Crystal record: Ba2Cu3BiO6 (P4/mmm)

The starting structure is a calculated one from the Alexandria database (agm004661145).

How was it computed?
The geometry is from r2SCAN (our DFT code, 500 eV cutoff) under symmetry constraints. Single-point runs followed with the hybrid HSE06 (our DFT code). Values from PBEsol (our DFT code) and the machine-learned potential MACE-MPA-0 follow a separate relaxation.

Computing times, on virtual CPUs of a shared AMD EPYC server
Method | k-points | One run
r2SCAN (our DFT code) | 9×9×3 | 59 s on 1 CPU
r2SCAN (VASP) | 9×9×3 | not given
PBEsol (our DFT code) | 9×9×3 | 46 s on 1 CPU
TM (VASP) | 9×9×3 | not given
r2SCAN+rVV10 (our DFT code) | 9×9×3 | 60 s on 2 CPUs
HSE06 (our DFT code) | 9×9×3 | 64 s on 8 CPUs
MACE-MPA-0 | n/a | under 1 s on 1 CPU
PBEsol+DMFT (w2dynamics) | 10×10×4 | not given
One run is the wall time to compute the 12-atom cell from scratch, at fixed geometry with those k-points, plus any analysis of its bands, orbitals and charges, which differs between methods. DMFT's k-points and times are for primitive cells, which can have fewer atoms, and one run covers its bands and all the iterations of its loop.

HSE06 tends to make a metal's bands too wide and its moments too large, so a GGA is often nearer to measurement. The density of states is a broadened average over interpolated bands, and can be 20% or more from the value at the Fermi level itself.

What does the calculation predict?
Property | r2SCAN | HSE06 | PBEsol | MACE-MPA-0
Formation energy (eV/atom) | −1.553 | n/a | −1.452 | −1.520
Volume per atom (Å³) | 15.13 | n/a | 14.85 | 15.93
Bulk modulus (GPa) | n/a | n/a | 96 | 68
Density of states within 0.4 eV of E_F (states/eV per atom) | 0.44 | 0.14 | 0.46 | n/a
Shear modulus (GPa) | n/a | n/a | 39 | 28
Debye temperature from elasticity (K) | n/a | n/a | 316 | 273
Highest phonon at Γ (cm⁻¹) | n/a | n/a | 645 | 606

It has no band gap in r2SCAN, and the states at the Fermi level are mainly Cu d and O p. It has none in HSE06 either. Dynamical mean-field theory (PBEsol+DMFT in w2dynamics; U = 9.4 eV and J = 0.98 eV on Cu d; a static U of 8 eV on O p) describes the paramagnet at 600 K. Such results depend on U and J, and some true Mott insulators stay metals. The paramagnet is a Fermi liquid. It has a mass enhancement of 1.0 and no large unscreened d moment.

What is known of its stability?
At 0 K, PBEsol finds no imaginary vibration at the zone centre.

Where are the atoms?
{"space_group": "P4/mmm (No. 123)", "abc_angstrom": [3.88, 3.88, 12.061], "angles": [90, 90, 90], "sites": [["O", "2h", 0.5, 0.5, 0.3516], ["O", "4i", 0, 0.5, 0.1298], ["Cu", "1d", 0.5, 0.5, 0.5], ["Cu", "2h", 0.5, 0.5, 0.1433], ["Ba", "2g", 0, 0, 0.3077], ["Bi", "1a", 0, 0, 0]]}